In2Sb2Se3Te3 (P2/m)

This crystal was modelled from Bi2Sb2Se3Te3 (P2/m; itself made from Bi2Te3 by substitution) by replacing Bi by In.

How was it computed?
r2SCAN+D3(BJ): meta-GGA DFT (our DFT code), gave the structure
rVV10: plane-wave DFT (our DFT code), relaxed for itself

Computing times, on virtual CPUs of a shared AMD EPYC server
Method | k-points | One run
r2SCAN+D3(BJ) (our DFT code) | 5×8×3 | 2.1 min on 1 CPU
r2SCAN+D3(BJ) (GPAW) | 5×8×3 | not given
rVV10 (our DFT code) | 5×8×3 | 75 s on 1 CPU
r2SCAN+D4 (VASP) | 5×8×3 | not given
HSE06+D3(BJ) (our DFT code) | 5×8×3 | 59 s on 8 CPUs
One run is the wall time to compute the 10-atom cell from scratch, at fixed geometry with those k-points, plus any analysis of its bands, orbitals and charges, which differs between methods.

The density of states is a broadened average over interpolated bands, and can be 20% or more from the value at the Fermi level itself.

What does the calculation predict?
Formation energy (eV/atom): r2SCAN+D3(BJ) gives −0.332, rVV10 gives −0.244
Volume per atom (Å³): r2SCAN+D3(BJ) gives 28.95, rVV10 gives 30.22
Density of states at E_F (states/eV per atom): r2SCAN+D3(BJ) gives 0.27, rVV10 gives 0.31
Highest phonon at Γ (cm⁻¹): rVV10 gives 174

It has no band gap in r2SCAN+D3(BJ), and the states at the Fermi level are mainly Te p and Se p. It has none in HSE06+D3(BJ) either.

What is known of its stability?
At 0 K, rVV10 finds a vibration that is very soft or unstable.

Where are the atoms?
data_In2Sb2Se3Te3
_symmetry_space_group_name_H-M 'P2/m'
_symmetry_Int_Tables_number 10
_cell_length_a 7.127
_cell_length_b 4.129
_cell_length_c 10.091
_cell_angle_alpha 90
_cell_angle_beta 102.9
_cell_angle_gamma 90
loop_
_atom_site_label
_atom_site_fract_x
_atom_site_fract_y
_atom_site_fract_z
Se1 0.2835 0.5 0.3348
Se2 0.5 0.5 0
Sb1 0.4006 0 0.1884
Te1 0.213 0 0.636
Te2 0 0 0
In1 0.0994 0.5 0.8014